Relaxed structures: SiSe2

In SiSe2, one Si atom in 12 was replaced by Al or Fe. All runs used one cell of 36 atoms, in which the atoms and the lattice relaxed.

SiSe2 (C2/c), relaxed in PBE+D3(BJ) (VASP):
{"group": "C2/c", "cell": {"a": 11.134, "b": 5.858, "c": 5.839, "beta": 121.59}, "sites": [["Se", "8f", 0.1264, 0.2229, 0.6263], ["Si", "4e", 0, 0, 0.75]]}

SiSe2 (C2/c), relaxed in r2SCAN+rVV10 (VASP):
{"group": "C2/c", "cell": {"a": 11.316, "b": 5.933, "c": 5.846, "beta": 121.1}, "sites": [["Se", "8f", 0.1234, 0.2164, 0.6234], ["Si", "4e", 0, 0, 0.25]]}

SiSe2 (C2/c), relaxed in LDA (CP2K):
{"group": "C2/c", "cell": {"a": 10.794, "b": 5.963, "c": 5.828, "beta": 122.59}, "sites": [["Se", "8f", 0.1284, 0.2191, 0.628], ["Si", "4e", 0, 0, 0.75]]}

Al substituting for Si in SiSe2 (C2/c), 1 in 12, relaxed in PBE+D3(BJ) (VASP):
36
Lattice="8.5113 4.8678 2.9177 8.5113 -4.8678 -2.9177 0 9.7503 -5.8596" pbc="T T T"
Si 8.511 4.882 -7.297
Se 9.84 3.627 -5.953
Se 7.188 6.133 -5.945
Se 10.068 8.527 -5.86
Se 15.737 8.53 -5.872
Se 4.344 8.561 -5.858
Se 12.881 6.084 -5.847
Si 2.857 4.877 -4.392
Al 8.516 4.877 -4.392
Si 14.185 4.877 -4.392
Si 5.661 9.745 -4.398
Si 11.361 9.744 -4.399
Se 6.944 -1.212 -2.927
Se 4.344 1.193 -2.925
Se 10.068 1.227 -2.923
Se 1.567 3.662 -2.931
Se 12.881 3.67 -2.937
Se 4.166 6.067 -2.925
Se 15.467 6.095 -2.926
Se 6.955 8.526 -2.94
Se 12.677 8.555 -2.941
Se 10.078 10.959 -2.935
Se 7.188 3.621 -2.839
Se 9.84 6.127 -2.83
Si 5.654 0.002 -1.462
Si 11.351 0.002 -1.462
Si 2.849 4.878 -1.466
Si 8.511 4.872 -1.486
Si 14.173 4.877 -1.467
Se 1.28 1.224 -0.014
Se 6.944 1.216 0.003
Se 12.655 1.203 -0.002
Se 9.791 3.648 0.008
Se 4.144 3.669 -0.004
Se 7.225 6.092 0.006
Si 8.507 4.87 1.456

Al substituting for Si in SiSe2 (C2/c), 1 in 12, relaxed in LDA (CP2K):
36
Lattice="8.6613 4.6639 2.9036 8.6613 -4.6639 -2.9036 0 9.36 -5.8618" pbc="T T T"
Si 8.661 4.694 -7.284
Se 9.988 3.469 -5.946
Se 7.336 5.911 -5.936
Se 4.437 8.208 -5.859
Se 10.266 8.173 -5.867
Se 16.038 8.172 -5.875
Se 13.128 5.86 -5.837
Si 2.908 4.684 -4.39
Al 8.663 4.684 -4.39
Si 14.436 4.684 -4.39
Si 11.56 9.35 -4.404
Si 5.761 9.357 -4.404
Se 7.061 8.171 -2.953
Se 12.878 8.191 -2.951
Se 7.042 -1.18 -2.918
Se 4.437 1.16 -2.92
Se 10.266 1.195 -2.912
Se 1.617 3.498 -2.933
Se 13.128 3.508 -2.942
Se 4.217 5.841 -2.925
Se 15.722 5.861 -2.923
Se 10.278 10.534 -2.942
Se 7.336 3.457 -2.843
Se 9.988 5.899 -2.833
Si 5.75 0.004 -1.459
Si 11.556 0.004 -1.459
Si 2.899 4.682 -1.471
Si 8.661 4.675 -1.495
Si 14.423 4.675 -1.471
Se 1.282 1.19 -0.009
Se 7.042 1.188 0.001
Se 12.863 1.165 0.002
Se 4.201 3.507 -0.016
Se 9.943 3.482 -0.005
Se 7.376 5.86 0
Si 8.66 4.668 1.445

Fe substituting for Si in SiSe2 (C2/c), 1 in 12, spin-polarized, relaxed in PBE+D3(BJ) (VASP):
36
Lattice="8.669 4.7416 2.9145 8.669 -4.7416 -2.9145 0 9.4829 -5.8285" pbc="T T T"
Si 8.667 4.736 -7.268
Se 10.097 3.657 -5.854
Se 7.216 5.814 -5.873
Se 13.177 5.929 -5.832
Se 10.242 8.243 -5.847
Se 16.069 8.246 -5.835
Se 4.516 8.257 -5.834
Si 2.84 4.741 -4.371
Fe 8.652 4.741 -4.371
Si 14.492 4.741 -4.371
Si 11.527 9.45 -4.375
Si 5.813 9.464 -4.37
Se 7.097 -1.209 -2.922
Se 4.516 1.226 -2.909
Se 10.242 1.24 -2.896
Se 1.565 3.54 -2.894
Se 13.177 3.554 -2.911
Se 7.216 3.669 -2.87
Se 10.097 5.826 -2.889
Se 4.13 5.991 -2.933
Se 15.775 5.974 -2.919
Se 12.799 8.233 -2.895
Se 7.106 8.25 -2.909
Se 10.234 10.684 -2.935
Si 5.811 0 -1.457
Si 11.536 0 -1.457
Si 8.667 4.747 -1.475
Si 2.858 4.775 -1.454
Si 14.482 4.76 -1.459
Se 1.289 1.225 0.009
Se 7.097 1.209 0.007
Se 12.854 1.165 0.017
Se 9.958 3.517 -0.009
Se 4.185 3.576 -0.017
Se 7.4 5.978 0.007
Si 8.682 4.742 1.457

Fe substituting for Si in SiSe2 (C2/c), 1 in 12, spin-polarized, relaxed in r2SCAN+rVV10 (VASP):
36
Lattice="8.91 4.7957 2.9277 8.91 -4.7957 -2.9277 0 9.59 -5.8531" pbc="T T T"
Si 8.908 4.793 -7.318
Se 10.321 3.723 -5.899
Se 7.476 5.861 -5.916
Se 13.596 5.978 -5.856
Se 4.688 8.378 -5.856
Se 10.584 8.367 -5.87
Se 16.571 8.358 -5.865
Si 2.926 4.795 -4.39
Fe 8.893 4.795 -4.39
Si 14.888 4.795 -4.39
Si 5.969 9.575 -4.388
Si 11.854 9.56 -4.392
Se 7.239 -1.196 -2.932
Se 4.688 1.211 -2.924
Se 10.584 1.222 -2.91
Se 1.664 3.607 -2.907
Se 13.596 3.612 -2.925
Se 7.476 3.728 -2.865
Se 10.321 5.866 -2.881
Se 4.197 6.032 -2.945
Se 16.158 6.01 -2.93
Se 7.248 8.375 -2.922
Se 13.107 8.353 -2.908
Se 10.574 10.778 -2.945
Si 5.966 0 -1.464
Si 11.865 0 -1.464
Si 2.944 4.825 -1.46
Si 8.908 4.797 -1.463
Si 14.879 4.81 -1.465
Se 1.265 1.224 -0.001
Se 7.239 1.196 0.005
Se 13.161 1.16 0.016
Se 4.251 3.635 -0.016
Se 10.175 3.571 0.001
Se 7.661 6.027 0.013
Si 8.921 4.796 1.464

Fe substituting for Si in SiSe2 (C2/c), 1 in 12, spin-polarized, relaxed in LDA (CP2K):
36
Lattice="8.7436 4.5937 2.9048 8.7436 -4.5937 -2.9048 0 9.1884 -5.8113" pbc="T T T"
Si 8.741 4.587 -7.234
Se 10.166 3.537 -5.822
Se 7.293 5.639 -5.844
Se 13.289 5.745 -5.821
Se 4.576 7.977 -5.823
Se 10.354 7.974 -5.834
Se 16.224 7.975 -5.814
Si 2.863 4.594 -4.358
Fe 8.723 4.594 -4.358
Si 14.603 4.594 -4.358
Si 5.859 9.162 -4.357
Si 11.631 9.154 -4.362
Se 7.145 -1.179 -2.92
Se 4.576 1.212 -2.893
Se 10.354 1.214 -2.883
Se 1.594 3.42 -2.881
Se 13.289 3.444 -2.896
Se 7.293 3.55 -2.873
Se 10.166 5.651 -2.894
Se 4.153 5.82 -2.928
Se 15.889 5.803 -2.918
Se 7.145 7.979 -2.893
Se 12.897 7.962 -2.884
Se 10.338 10.362 -2.93
Si 5.867 0 -1.453
Si 11.648 0 -1.453
Si 8.741 4.602 -1.483
Si 14.603 4.62 -1.455
Si 2.888 4.629 -1.449
Se 12.96 1.138 0.021
Se 1.28 1.2 0.015
Se 7.145 1.18 0.015
Se 10.023 3.394 -0.015
Se 4.216 3.456 -0.021
Se 7.481 5.808 0.003
Si 8.755 4.594 1.452
